Computed properties of Co4Ag5Cu3 (P3m1)

The starting structure is that of Ag (P6_3/mmc), with 1/4 of the Ag replaced by Cu and 1/3 of the Ag replaced by Co in one ordered arrangement.

How was it computed?
We optimised the atoms and lattice with plane-wave PBEsol in our DFT code, keeping the symmetry. We then ran r2SCAN (VASP) on the result. For comparison we relaxed it with the machine-learned potential PET-OMat-S.

Computing times, on virtual CPUs of a shared AMD EPYC server
Method | k-points | One run
PBEsol (our DFT code) | 14×14×1 | 2.3 min on 1 CPU
r2SCAN (VASP) | 14×14×1 | not given
OFR2 (VASP) | 14×14×1 | not given
HSE06 (our DFT code) | 13×13×1 | 1.9 min on 16 CPUs
HSE12 (our DFT code) | 13×13×1 | 4.8 min on 16 CPUs
PET-OMat-S | n/a | under 1 s on 1 CPU
PBEsol+DMFT (w2dynamics) | 14×14×2 | not given
One run is the wall time to compute the 12-atom cell from scratch, at fixed geometry with those k-points, plus any analysis of its bands, orbitals and charges, which differs between methods. DMFT's k-points and times are for primitive cells, which can have fewer atoms, and one run covers its bands and all the iterations of its loop.

PBEsol: This metal's shear constants change too much with the k-mesh or smearing to give. The density of states is a broadened average over interpolated bands, and can be 20% or more from the value at the Fermi level itself. Bulk Co4Ag5Cu3 was computed with parallel spins. At its relaxed geometry under PBEsol, the lower of two antiparallel starts ends within 15 meV per magnetic atom, so the true order is left open. The k-mesh alone can make changes of about 3% in the density of states, so its trend here is hardly resolved.

Where are the atoms?
The crystal is trigonal (P3m1). Its primitive cell in POSCAR format:
Co4Ag5Cu3
1.0
2.6719 0 0
-1.336 2.3139 0
0 0 26.0149
Co Cu Ag
4 3 5
Direct
0.6667 0.3333 0.2609
0.6667 0.3333 0.5827
0 0 0.6545
0.3333 0.6667 0.7259
0 0 0.1863
0 0 0.3355
0 0 0.5074
0 0 0.0043
0.3333 0.6667 0.1004
0.3333 0.6667 0.4215
0 0 0.8124
0.6667 0.3333 0.9082

What does the calculation predict?
Method | Formation energy (eV/atom) | Bulk modulus (GPa) | Density of states within 0.4 eV of E_F (states/eV per atom)
PBEsol | 0.217 | 154 | 0.71
PET-OMat-S | 0.202 | 124 | n/a
r2SCAN | n/a | n/a | 0.56

The hybrid HSE06 in our DFT code disagrees on the density of states within 0.4 eV of E_F, giving 0.30 states/eV per atom.

What is known of its stability?
At 0 K, PBEsol finds no imaginary vibration at the zone centre. In PBEsol it is unstable against its elements.